Relaxed structures: Cr5S8

In Cr5S8, one S atom in 16 (site 2 of 3) was replaced by O, P or Se. All runs used one cell of 26 atoms, in which the atoms and the lattice relaxed.

Cr5S8 (C2/m), spin-polarized, not the ground state, relaxed in r2SCAN:
{"group": "C2/m", "cell": {"a": 11.171, "b": 6.871, "c": 8.079, "beta": 132.35}, "sites": [["Cr", "2a", 0, 0, 0], ["Cr", "4h", 0, 0.2722, 0.5], ["Cr", "4i", 0.2274, 0.5, 0.9926], ["S", "4i", 0.0167, 0, 0.3188], ["S", "4i", 0.0434, 0.5, 0.3315], ["S", "8j", 0.2143, 0.2364, 0.1693]]}

Cr5S8 (C2/m), spin-polarized, not the ground state, relaxed in HSE06:
{"group": "C2/m", "cell": {"a": 11.265, "b": 6.823, "c": 8.118, "beta": 132.56}, "sites": [["Cr", "2a", 0, 0, 0], ["Cr", "4h", 0, 0.2739, 0.5], ["Cr", "4i", 0.2288, 0.5, 0.9932], ["S", "4i", 0.0148, 0, 0.3172], ["S", "4i", 0.0421, 0.5, 0.3291], ["S", "8j", 0.2153, 0.2348, 0.1699]]}

O substituting for S (site 2 of 3) in Cr5S8 (C2/m), 1 in 16, spin-polarized, not the ground state, relaxed in r2SCAN:
26
Lattice="0 6.8283 0 -5.4414 0 5.8825 5.7632 0 5.9181" pbc="T T T"
Cr -0.009 6.828 0.046
S -1.634 6.828 1.838
S -1.357 3.413 1.952
Cr 2.882 1.499 3.016
Cr 2.882 5.328 3.016
O 2.059 6.828 3.921
S 1.678 3.413 4.018
S 4.341 1.651 4.913
S -1.37 1.796 4.88
S -1.37 5.031 4.88
S 4.341 5.175 4.913
Cr 2.76 6.828 5.72
Cr -2.893 3.413 5.87
Cr 0.132 3.413 5.893
Cr 3.147 3.413 5.941
Cr -2.462 6.828 5.948
S 1.609 1.773 6.843
S 1.609 5.054 6.843
S -3.997 1.604 6.952
S -3.997 5.223 6.952
S -1.425 3.413 7.782
S -1.135 6.828 7.824
Cr 2.982 1.858 8.843
Cr 2.982 4.969 8.843
S 1.586 3.413 9.854
S 1.824 6.828 9.92

O substituting for S (site 2 of 3) in Cr5S8 (C2/m), 1 in 16, spin-polarized, not the ground state, relaxed in PBEsol:
26
Lattice="0 6.7304 0 -5.2821 0 5.7851 5.5997 0 5.825" pbc="T T T"
Cr 0.006 6.73 0.041
S -1.579 6.73 1.814
S -1.279 3.364 1.928
Cr 2.82 1.487 2.964
Cr 2.82 5.242 2.964
S 1.618 3.364 3.934
O 1.992 6.73 3.851
S 4.246 1.65 4.835
S -1.321 1.757 4.796
S -1.321 4.971 4.796
S 4.246 5.079 4.835
Cr 2.683 6.73 5.629
Cr -2.818 3.364 5.756
Cr 0.131 3.364 5.792
Cr 3.051 3.364 5.864
Cr -2.402 6.73 5.87
S 1.539 1.727 6.744
S 1.539 5.002 6.744
S -3.902 1.604 6.851
S -3.902 5.125 6.851
S -1.36 3.364 7.669
S -1.051 6.73 7.697
Cr 2.892 1.84 8.698
Cr 2.892 4.889 8.698
S 1.493 3.364 9.687
S 1.758 6.73 9.742

O substituting for S (site 2 of 3) in Cr5S8 (C2/m), 1 in 16, spin-polarized, not the ground state, relaxed in HSE06:
26
Lattice="0 6.7677 0 -5.4938 0 5.8989 5.8224 0 5.938" pbc="T T T"
Cr -0.021 6.767 0.041
S -1.661 6.767 1.838
S -1.368 3.383 1.932
Cr 2.874 1.455 3.039
Cr 2.874 5.311 3.039
S 1.728 3.383 4.026
O 2.047 6.767 3.958
S 4.373 1.619 4.914
S -1.384 1.791 4.887
S -1.384 4.975 4.887
S 4.373 5.147 4.914
Cr 2.797 6.767 5.756
Cr -2.899 3.383 5.897
Cr 0.135 3.383 5.916
Cr 3.177 3.383 5.945
Cr -2.487 6.767 5.962
S 1.639 1.775 6.874
S 1.639 4.991 6.874
S -4.021 1.575 6.972
S -4.021 5.191 6.972
S -1.44 3.383 7.789
S -1.149 6.767 7.821
Cr 3.025 1.859 8.873
Cr 3.025 4.907 8.873
S 1.617 3.383 9.908
S 1.871 6.767 9.971

P substituting for S (site 2 of 3) in Cr5S8 (C2/m), 1 in 16, spin-polarized, not the ground state, relaxed in r2SCAN:
26
Lattice="0 6.8565 0 -5.4587 0 5.9232 5.7417 0 5.9247" pbc="T T T"
S -1.57 0 1.859
S -1.319 3.428 1.971
Cr 2.881 1.533 3.034
Cr 2.881 5.324 3.034
P 1.312 0 3.931
S 1.68 3.428 4.05
S 4.303 1.638 4.92
S -1.334 1.801 4.926
S -1.334 5.056 4.926
S 4.303 5.219 4.92
Cr 2.782 0 5.736
Cr -5.426 0 5.937
Cr -2.879 3.428 5.893
Cr 0.136 3.428 5.932
Cr -2.456 0 5.972
Cr 3.157 3.428 5.97
S 1.639 1.787 6.883
S 1.639 5.07 6.883
S -3.975 1.614 6.957
S -3.975 5.243 6.957
S -1.447 3.428 7.838
S -1.196 0 7.923
Cr 3.016 1.85 8.874
Cr 3.016 5.007 8.874
S 1.617 3.428 9.868
S 1.829 0 9.954

P substituting for S (site 2 of 3) in Cr5S8 (C2/m), 1 in 16, spin-polarized, not the ground state, relaxed in PBEsol:
26
Lattice="0 6.7125 0 -5.0849 0 5.7864 5.324 0 5.7654" pbc="T T T"
S -1.384 0 1.851
S -1.123 3.356 1.917
Cr 2.656 1.472 2.954
Cr 2.656 5.241 2.954
P 1.123 0 3.846
S 1.5 3.356 3.91
S -1.151 1.686 4.788
S 4.037 1.666 4.784
S -1.151 5.027 4.788
S 4.037 5.046 4.784
Cr 2.656 0 5.574
Cr -2.554 3.356 5.71
Cr -5.064 0 5.764
Cr 0.106 3.356 5.799
Cr -2.413 0 5.868
Cr 2.774 3.356 5.873
S 1.424 1.679 6.731
S 1.424 5.034 6.731
S -3.771 1.641 6.789
S -3.771 5.072 6.789
S -1.034 0 7.725
S -1.299 3.356 7.683
Cr 2.797 1.825 8.637
Cr 2.797 4.888 8.637
S 1.403 3.356 9.622
S 1.639 0 9.656

P substituting for S (site 2 of 3) in Cr5S8 (C2/m), 1 in 16, spin-polarized, not the ground state, relaxed in HSE06:
26
Lattice="0 6.8287 0 -5.5102 0 5.927 5.7889 0 5.9221" pbc="T T T"
S -1.606 0 1.84
S -1.338 3.414 1.965
Cr 2.93 1.538 3.026
Cr 2.93 5.291 3.026
P 1.29 0 3.92
S 1.704 3.414 4.062
S 4.343 1.625 4.921
S -1.374 1.812 4.93
S -1.374 5.017 4.93
S 4.343 5.204 4.921
Cr 2.828 0 5.75
Cr -5.469 0 5.941
Cr -2.903 3.414 5.906
Cr 0.142 3.414 5.921
Cr -2.492 0 5.981
Cr 3.177 3.414 5.963
S 1.66 1.788 6.874
S 1.66 5.04 6.874
S -4.012 1.595 6.97
S -4.012 5.233 6.97
S -1.478 3.414 7.835
S -1.212 0 7.921
Cr 3.032 1.853 8.873
Cr 3.032 4.975 8.873
S 1.623 3.414 9.881
S 1.848 0 9.962

Se substituting for S (site 2 of 3) in Cr5S8 (C2/m), 1 in 16, spin-polarized, not the ground state, relaxed in r2SCAN:
26
Lattice="0 6.8871 0 -5.4614 0 5.9939 5.7271 0 5.9804" pbc="T T T"
S -1.541 0 1.917
S -1.323 3.444 1.993
Cr -2.723 1.872 2.999
Cr -2.723 5.015 2.999
Se 1.31 0 3.995
S 1.692 3.444 4.082
S 4.241 1.622 4.973
S -1.338 1.818 4.982
S -1.338 5.069 4.982
S 4.241 5.265 4.973
Cr -2.868 3.444 5.942
Cr -2.45 0 6.033
Cr 2.727 0 5.965
Cr 0.136 3.444 5.986
Cr 3.144 3.444 6.033
S -3.977 1.63 6.99
S 1.616 1.82 7.005
S 1.616 5.067 7.005
S -3.977 5.257 6.99
S -1.412 3.444 7.896
S -1.194 0 7.98
Cr -2.578 1.588 8.968
Cr -2.578 5.299 8.968
S 1.602 3.444 9.984
S 1.825 0 10.065
Cr 0.268 0 11.963

Se substituting for S (site 2 of 3) in Cr5S8 (C2/m), 1 in 16, spin-polarized, not the ground state, relaxed in PBEsol:
26
Lattice="0 6.787 0 -5.1999 0 5.8733 5.4489 0 5.8564" pbc="T T T"
S -1.414 0 1.897
S -1.188 3.393 1.993
Cr -2.596 1.829 2.936
Cr -2.596 4.958 2.936
Se 1.184 0 3.937
S 1.608 3.393 3.988
S 4.138 1.639 4.83
S 4.138 5.148 4.83
S -1.286 1.754 4.906
S -1.286 5.033 4.906
Cr 2.769 0 5.784
Cr -2.778 3.393 5.818
Cr -5.188 0 5.869
Cr 0.116 3.393 5.863
Cr 3.044 3.393 5.915
Cr -2.51 0 5.956
S 1.546 1.76 6.826
S 1.546 5.027 6.826
S -3.881 1.647 6.895
S -3.881 5.14 6.895
S -1.099 0 7.793
S -1.34 3.393 7.75
Cr -2.455 1.549 8.797
Cr -2.455 5.238 8.797
S 1.452 3.393 9.742
S 1.674 0 9.828

Se substituting for S (site 2 of 3) in Cr5S8 (C2/m), 1 in 16, spin-polarized, not the ground state, relaxed in HSE06:
26
Lattice="0 6.8396 0 -5.5078 0 6.0123 5.7661 0 5.9899" pbc="T T T"
S -1.559 0 1.912
S -1.34 3.42 1.987
Cr -2.746 1.865 3.009
Cr -2.746 4.974 3.009
Se 1.318 0 4.022
S 1.704 3.42 4.105
S 4.26 1.599 4.979
S -1.36 1.816 4.994
S -1.36 5.024 4.994
S 4.26 5.241 4.979
Cr -2.486 0 6.042
Cr 2.749 0 5.984
Cr -2.885 3.42 5.962
Cr 0.135 3.42 5.999
Cr 3.152 3.42 6.041
S -4.005 1.608 7.012
S 1.631 1.819 7.023
S 1.631 5.021 7.023
S -4.005 5.232 7.012
S -1.442 3.42 7.91
S -1.216 0 7.987
Cr -2.595 1.571 8.984
Cr -2.595 5.269 8.984
S 1.612 3.42 10.017
S 1.837 0 10.094
Cr 0.263 0 11.989
